Orthorhombic Rh3NiGa2 from first principles

Rh3NiGa2 was built from Rh3PtGa2 (P2/m) by replacing Pt by Ni.

The DFT code relaxed the cell in r2SCAN, with the DFT code's soft PAW datasets, plane waves to 500 eV, Gaussian smearing of 0.1 eV. A copy was also relaxed with the hybrid HSE06 and PBEsol.

Computing times, on virtual CPUs of a shared AMD EPYC server
Method | k-points | One run
r2SCAN | 8×13×6 | 1.7 min on 2 CPUs
PBEsol | 8×13×6 | 1.8 min on 1 CPU
HSE06 | 7×11×5 | 70 s on 8 CPUs
HISS | 7×11×5 | 70 s on 8 CPUs
PBEsol+DMFT (w2dynamics) | 12×8×8 | not given
One run is the wall time to compute the 6-atom cell from scratch, at fixed geometry with those k-points, plus any analysis of its bands, orbitals and charges, which differs between methods. DMFT's k-points and times are for primitive cells, which can have fewer atoms, and one run covers its bands and all the iterations of its loop.

The cell's proportions changed by 22% as it relaxed. r2SCAN tends to overstate a metal's moments. HSE06 tends to make a metal's bands too wide and its moments too large, so a GGA is often nearer to measurement. Bulk Rh3NiGa2 was computed with parallel spins. At its relaxed geometry under PBEsol, the lower of two antiparallel starts ends within 15 meV per magnetic atom, so the true order is left open. That test may not hold for r2SCAN, which finds much larger moments.

The crystal is orthorhombic (Cmmm). Its primitive cell in JSON:
{"lattice_angstrom": [[4.1693, 0.0, -0.3957], [0.0, 2.9901, 0.0], [-1.4888, 0.0, 6.4736]], "species": ["Ga", "Ga", "Rh", "Rh", "Rh", "Ni"], "fractional": [[0.162, 0.5, 0.3241], [0.838, 0.5, 0.6759], [0.0, 0.0, 0.0], [0.3321, 0.0, 0.6641], [0.6679, 0.0, 0.3359], [0.5, 0.5, 0.0]]}

Property | Method and value
Formation energy (eV/atom) | r2SCAN gives −0.520, HSE06 gives −0.753, PBEsol gives −0.471
Spin moment per atom (μB) | r2SCAN gives 0.31, HSE06 gives 0.31, PBEsol gives 0.16
Volume per atom (Å³) | r2SCAN gives 13.16, HSE06 gives 13.21, PBEsol gives 12.95
Bulk modulus (GPa) | PBEsol gives 224

It has no band gap in r2SCAN, and the states at the Fermi level are mainly Rh d and Ni d. It has none in HSE06 or HISS either. Dynamical mean-field theory (PBEsol+DMFT in w2dynamics; U = 8.5 eV and J = 0.93 eV on Ni d; U = 4.5 eV and J = 0.67 eV on Rh d) describes the paramagnet at 600 K. Such results depend on U and J. The paramagnet is a Fermi liquid. It has a mass enhancement of 1.9 and no large unscreened d moment.

At 0 K, r2SCAN finds no imaginary vibration at the zone centre.